Relaxed structures: Ca4MgTe5

Films of Ca4MgTe5 with (11-20) faces were cut to different thicknesses. Each has the bulk's composition, and bare surfaces. Indices refer to the conventional cell of the ordered crystal (R-3m). On the cubic axes of the simpler crystal in which Mg and Ca aren't told apart, (11-20) is of the type {110}. The in-plane lattice was held at the bulk's, and all atoms relaxed.

The (11-20) surface of Ca4MgTe5 (R-3m), 4.4 Å film, relaxed in HSE06 (VASP):
20
Lattice="18.3673 -0.0024 0 -1.0756 7.6268 0 0 0 15.1983" pbc="T T F"
Te 9.184 -0.001 6.296
Te 1.433 1.713 6.283
Te 12.542 3.032 6.327
Te 4.749 4.593 6.327
Te 15.859 5.911 6.283
Ca 14.737 0.704 6.831
Ca 2.555 6.921 6.831
Ca 6.973 2.307 6.9
Ca 10.319 5.318 6.9
Mg -0.538 3.813 7.326
Mg 0 0 7.873
Ca 10.857 1.504 8.298
Ca 6.435 6.12 8.298
Ca 3.092 3.107 8.368
Ca 14.199 4.517 8.368
Te 5.287 0.779 8.871
Te 16.397 2.098 8.915
Te 8.646 3.812 8.902
Te 0.895 5.526 8.915
Te 12.004 6.845 8.871

The (11-20) surface of Ca4MgTe5 (R-3m), 4.4 Å film, relaxed in PBEsol (Quantum ESPRESSO):
20
Lattice="18.1512 -0.001 0 -1.0624 7.5331 0 0 0 15.1983" pbc="T T F"
Te 9.076 -0.001 6.315
Te 1.433 1.703 6.274
Te 12.398 2.989 6.343
Te 4.691 4.543 6.343
Te 15.656 5.829 6.274
Ca 14.567 0.69 6.828
Ca 2.521 6.842 6.828
Ca 6.889 2.281 6.892
Ca 10.199 5.251 6.892
Mg -0.531 3.767 7.308
Mg 0 0 7.89
Ca 10.731 1.485 8.307
Ca 6.358 6.048 8.307
Ca 3.053 3.076 8.37
Ca 14.036 4.457 8.37
Te 5.222 0.777 8.855
Te 16.187 2.063 8.925
Te 8.544 3.766 8.883
Te 0.902 5.469 8.925
Te 11.867 6.755 8.855

The (11-20) surface of Ca4MgTe5 (R-3m), 4.4 Å film, relaxed in r2SCAN (VASP):
20
Lattice="18.4109 0.001 0 -1.0768 7.6348 0 0 0 15.1983" pbc="T T F"
Te 9.205 0.001 6.305
Te 1.437 1.72 6.286
Te 12.573 3.031 6.334
Te 4.761 4.605 6.334
Te 15.897 5.916 6.286
Ca 14.773 0.701 6.824
Ca 2.561 6.935 6.824
Ca 6.989 2.313 6.891
Ca 10.345 5.323 6.891
Mg -0.538 3.817 7.321
Mg 0 0 7.877
Ca 10.884 1.506 8.308
Ca 6.451 6.13 8.308
Ca 3.099 3.118 8.374
Ca 14.235 4.518 8.374
Te 5.299 0.787 8.864
Te 16.435 2.099 8.912
Te 8.667 3.818 8.894
Te 0.899 5.537 8.912
Te 12.035 6.848 8.864

The (11-20) surface of Ca4MgTe5 (R-3m), 6.6 Å film, relaxed in HSE06 (VASP):
30
Lattice="18.3673 -0.0024 0 -1.0756 7.6268 0 0 0 17.3962" pbc="T T F"
Te 9.184 -0.001 6.4
Te 12.496 3.024 6.368
Te 4.796 4.6 6.368
Te 1.342 1.632 6.508
Te 15.95 5.992 6.508
Ca 14.736 0.741 6.557
Ca 6.979 2.289 6.623
Ca 10.313 5.336 6.623
Ca 2.556 6.883 6.557
Mg -0.538 3.813 6.925
Mg 0 0 8.698
Te 5.279 0.763 8.698
Ca 10.853 1.513 8.698
Te 16.304 2.186 8.698
Ca 3.148 3.126 8.698
Te 8.646 3.812 8.698
Ca 14.144 4.499 8.698
Te 0.988 5.438 8.698
Ca 6.439 6.111 8.698
Te 12.013 6.861 8.698
Mg -0.538 3.813 10.471
Ca 14.736 0.741 10.839
Ca 6.979 2.289 10.773
Ca 10.313 5.336 10.773
Ca 2.556 6.883 10.839
Te 1.342 1.632 10.888
Te 15.95 5.992 10.888
Te 9.184 -0.001 10.996
Te 12.496 3.024 11.029
Te 4.796 4.6 11.029

The (11-20) surface of Ca4MgTe5 (R-3m), 6.6 Å film, relaxed in PBEsol (Quantum ESPRESSO):
30
Lattice="18.1512 -0.001 0 -1.0624 7.5331 0 0 0 17.3962" pbc="T T F"
Te 9.076 -0.001 6.427
Te 12.343 2.987 6.397
Te 4.746 4.545 6.397
Te 1.354 1.598 6.518
Te 15.735 5.934 6.518
Ca 14.548 0.731 6.568
Ca 6.898 2.26 6.642
Ca 10.191 5.272 6.642
Ca 2.541 6.801 6.568
Mg -0.531 3.767 6.919
Mg 0 0 8.698
Te 5.221 0.751 8.698
Ca 10.722 1.495 8.698
Te 16.094 2.154 8.698
Ca 3.12 3.086 8.698
Te 8.544 3.766 8.698
Ca 13.969 4.447 8.698
Te 0.995 5.378 8.698
Ca 6.367 6.037 8.698
Te 11.868 6.781 8.698
Mg -0.531 3.767 10.477
Ca 14.548 0.731 10.828
Ca 6.898 2.26 10.754
Ca 10.191 5.272 10.754
Ca 2.541 6.801 10.828
Te 1.354 1.598 10.878
Te 15.735 5.934 10.878
Te 9.076 -0.001 10.969
Te 12.343 2.987 11
Te 4.746 4.545 11

The (11-20) surface of Ca4MgTe5 (R-3m), 6.6 Å film, relaxed in r2SCAN (VASP):
30
Lattice="18.4109 0.001 0 -1.0768 7.6348 0 0 0 17.3962" pbc="T T F"
Te 9.205 0.001 6.398
Te 12.527 3.027 6.367
Te 4.807 4.609 6.367
Te 1.355 1.636 6.501
Te 15.979 6 6.501
Ca 14.774 0.738 6.551
Ca 6.995 2.293 6.618
Ca 10.339 5.343 6.618
Ca 2.56 6.898 6.551
Mg -0.538 3.817 6.926
Mg 0 0 8.698
Te 5.293 0.765 8.698
Ca 10.878 1.516 8.698
Te 16.339 2.194 8.698
Ca 3.161 3.131 8.698
Te 8.667 3.818 8.698
Ca 14.173 4.505 8.698
Te 0.995 5.441 8.698
Ca 6.456 6.12 8.698
Te 12.041 6.871 8.698
Mg -0.538 3.817 10.47
Ca 14.774 0.738 10.845
Ca 6.995 2.293 10.779
Ca 10.339 5.343 10.779
Ca 2.56 6.898 10.845
Te 1.355 1.636 10.895
Te 15.979 6 10.895
Te 9.205 0.001 10.998
Te 12.527 3.027 11.029
Te 4.807 4.609 11.029

The (11-20) surface of Ca4MgTe5 (R-3m), 8.8 Å film, relaxed in HSE06 (VASP):
40
Lattice="18.3673 -0.0024 0 -1.0756 7.6268 0 0 0 19.5942" pbc="T T F"
Te 9.184 -0.001 6.283
Te 1.41 1.737 6.299
Te 12.493 3 6.267
Te 4.799 4.624 6.267
Te 15.881 5.887 6.299
Ca 14.708 0.707 6.638
Ca 2.584 6.917 6.638
Ca 6.996 2.316 6.683
Ca 10.296 5.309 6.683
Mg -0.538 3.813 7.157
Mg 0 0 7.968
Ca 10.852 1.495 8.444
Ca 6.439 6.13 8.444
Ca 3.132 3.183 8.459
Ca 14.16 4.442 8.459
Te 5.308 0.822 8.711
Te 11.984 6.802 8.711
Te 16.36 2.071 8.758
Te 8.646 3.812 8.752
Te 0.932 5.553 8.758
Te 9.184 -0.001 10.842
Te 1.47 1.74 10.836
Te 15.822 5.885 10.836
Te 12.522 2.989 10.883
Te 4.77 4.636 10.883
Ca 14.697 0.628 11.136
Ca 2.594 6.996 11.136
Ca 6.977 2.316 11.15
Ca 10.315 5.308 11.15
Mg -0.538 3.813 11.626
Mg 0 0 12.438
Ca 10.834 1.495 12.911
Ca 6.458 6.129 12.911
Ca 3.121 3.104 12.956
Ca 14.17 4.521 12.956
Te 5.337 0.811 13.327
Te 16.419 2.074 13.295
Te 8.646 3.812 13.311
Te 0.873 5.55 13.295
Te 11.955 6.813 13.327

The (11-20) surface of Ca4MgTe5 (R-3m), 8.8 Å film, relaxed in PBEsol (Quantum ESPRESSO):
40
Lattice="18.1512 -0.001 0 -1.0624 7.5331 0 0 0 19.5942" pbc="T T F"
Te 9.076 -0.001 6.334
Te 12.345 2.959 6.307
Te 4.743 4.573 6.307
Te 1.385 1.66 6.386
Te 15.704 5.873 6.386
Ca 14.569 0.72 6.716
Ca 6.913 2.281 6.713
Ca 10.176 5.251 6.713
Ca 2.519 6.812 6.716
Mg -0.531 3.767 7.158
Mg 0 0 8.212
Ca 10.721 1.484 8.472
Ca 3.129 3.124 8.465
Ca 13.96 4.408 8.465
Ca 6.368 6.048 8.472
Te 5.257 0.796 8.734
Te 11.831 6.736 8.734
Te 8.544 3.766 8.768
Te 16.142 2.122 8.851
Te 0.947 5.411 8.851
Te 1.478 1.644 10.743
Te 15.611 5.888 10.743
Te 9.076 -0.001 10.826
Te 12.363 2.97 10.86
Te 4.726 4.562 10.86
Ca 14.491 0.642 11.129
Ca 6.899 2.281 11.122
Ca 10.19 5.251 11.122
Ca 2.598 6.89 11.129
Mg -0.531 3.767 11.382
Mg 0 0 12.436
Ca 10.707 1.484 12.882
Ca 3.051 3.045 12.878
Ca 14.038 4.487 12.878
Ca 6.382 6.048 12.882
Te 16.235 2.106 13.208
Te 0.854 5.426 13.208
Te 5.275 0.807 13.287
Te 8.544 3.766 13.26
Te 11.814 6.725 13.287

The (11-20) surface of Ca4MgTe5 (R-3m), 8.8 Å film, relaxed in r2SCAN (VASP):
40
Lattice="18.4109 0.001 0 -1.0768 7.6348 0 0 0 19.5942" pbc="T T F"
Te 9.205 0.001 6.289
Te 1.423 1.743 6.297
Te 12.522 3.003 6.273
Te 4.812 4.633 6.273
Te 15.911 5.893 6.297
Ca 14.738 0.702 6.623
Ca 2.596 6.934 6.623
Ca 7.014 2.321 6.673
Ca 10.32 5.315 6.673
Mg -0.538 3.817 7.147
Mg 0 0 7.953
Ca 10.878 1.498 8.454
Ca 3.141 3.191 8.469
Ca 14.194 4.445 8.469
Ca 6.456 6.138 8.454
Te 5.322 0.827 8.706
Te 16.393 2.073 8.743
Te 8.667 3.818 8.746
Te 0.941 5.562 8.743
Te 12.012 6.808 8.706
Te 9.205 0.001 10.848
Te 1.48 1.745 10.851
Te 12.55 2.991 10.888
Te 4.784 4.645 10.888
Te 15.854 5.891 10.851
Ca 14.732 0.627 11.126
Ca 6.994 2.321 11.14
Ca 10.34 5.315 11.14
Ca 2.602 7.008 11.126
Mg -0.538 3.817 11.641
Mg 0 0 12.447
Ca 10.859 1.498 12.921
Ca 6.475 6.138 12.921
Ca 3.134 3.116 12.971
Ca 14.2 4.519 12.971
Te 5.35 0.816 13.321
Te 16.449 2.076 13.298
Te 8.667 3.818 13.305
Te 0.885 5.56 13.298
Te 11.984 6.82 13.321
